Magnetic moments of CaMg2Ni9 (R-3m)

The starting structure is Materials Project mp-12695.

Method
VASP relaxed the atoms and the lattice in PBE, with PBE PAW potentials (Mg, Ca_pv, Ni_pv), a 520 eV cutoff, Gaussian smearing of 0.1 eV and 6×6×6 k-points along the computed cell's own vectors. The spins are collinear and spin–orbit coupling is left out, so no moment has an orbital part. An atom's moment is the part within a sphere round it, so the atoms' moments needn't add up to the cell's. In a test, a search of spin orders like the one below ended with antiparallel spins for three in four known antiferromagnets, and with parallel ones for seven in eight ferromagnets.

Computing times, on virtual CPUs of a shared Intel Xeon server
Method | k-points | Work | Runs | Total CPU time
PBE (VASP) | 6×6×6 | 1 cell of 24 atoms, relaxed | 8 | 18 h
A total includes any relaxation, mostly from another method's geometry, and further runs for band edges, spin states, other properties or references, whose cells and meshes can differ.

The PBE formation energy is against the pure elements, each relaxed by the same method, and has no fitted corrections. In a test on known compounds, such values lay typically 0.05 eV per atom from measured enthalpies, and over 0.18 in one case of ten. It doesn't show whether the crystal is stable against other compounds.

Structure
The crystal is trigonal (R-3m). Its 24-atom cell in JSON:
{"lattice_angstrom": [[-4.851, 0.0, 0.0], [2.4255, -4.2011, 0.0], [2.4255, -1.4004, 15.6658]], "species": ["Mg", "Mg", "Mg", "Mg", "Ca", "Ca", "Ni", "Ni", "Ni", "Ni", "Ni", "Ni", "Ni", "Ni", "Ni", "Ni", "Ni", "Ni", "Ni", "Ni", "Ni", "Ni", "Ni", "Ni"], "fractional": [[0.5716, 0.4284, 0.7149], [0.9284, 0.0716, 0.7851], [0.0716, 0.9284, 0.2149], [0.4284, 0.5716, 0.2851], [0.0, 0.0, 0.0], [0.5, 0.5, 0.5], [0.4591, 0.5409, 0.8731], [0.4591, 0.0452, 0.8731], [0.9548, 0.5409, 0.8731], [0.5452, 0.9591, 0.6269], [0.0409, 0.9591, 0.6269], [0.0409, 0.4548, 0.6269], [0.25, 0.75, 0.75], [0.1667, 0.8333, 0.5002], [0.3333, 0.6667, 0.9998], [0.9591, 0.0409, 0.3731], [0.9591, 0.5452, 0.3731], [0.4548, 0.0409, 0.3731], [0.0452, 0.4591, 0.1269], [0.5409, 0.4591, 0.1269], [0.5409, 0.9548, 0.1269], [0.75, 0.25, 0.25], [0.6667, 0.3333, 0.0002], [0.8333, 0.1667, 0.4998]]}

Spin moments in μB, in the same order of atoms:
PBE: 0.00 0.00 0.00 0.00 −0.03 0.03 0.28 0.28 0.28 −0.28 −0.28 −0.28 0.00 −0.33 0.33 −0.28 −0.28 −0.28 0.28 0.28 0.28 0.00 0.33 −0.33

Results
Property | Method and value
Net spin moment of the 24-atom cell | PBE gives 0.00 μB
Formation energy | PBE gives −0.173 eV/atom
Volume | PBE gives 13.30 Å³ per atom

In PBE the state given has antiparallel spins that cancel, and no gap or one of under 0.1 eV. Its spins started with sizes of 1.5 μB on Ni. The cell was doubled to hold this order. The crystal was first relaxed from a start with parallel spins, and two other patterns of signs were then tried at that geometry. The lower lay 5 meV per atom of Ni below the first state, so it was relaxed in its turn and is the one given. The first had no atom with a moment of 0.1 μB or more, with a net moment of 0.00 μB for this cell. So small a difference leaves the true order open. The relaxation kept the symmetry of the atoms and their starting spins. Any distortions of under 0.02 Å were then averaged out.

Experiment
The measured lattice constant c is 23.7868 Å (quoted by Chebab et al., 2015), while PBE gives 23.499 Å.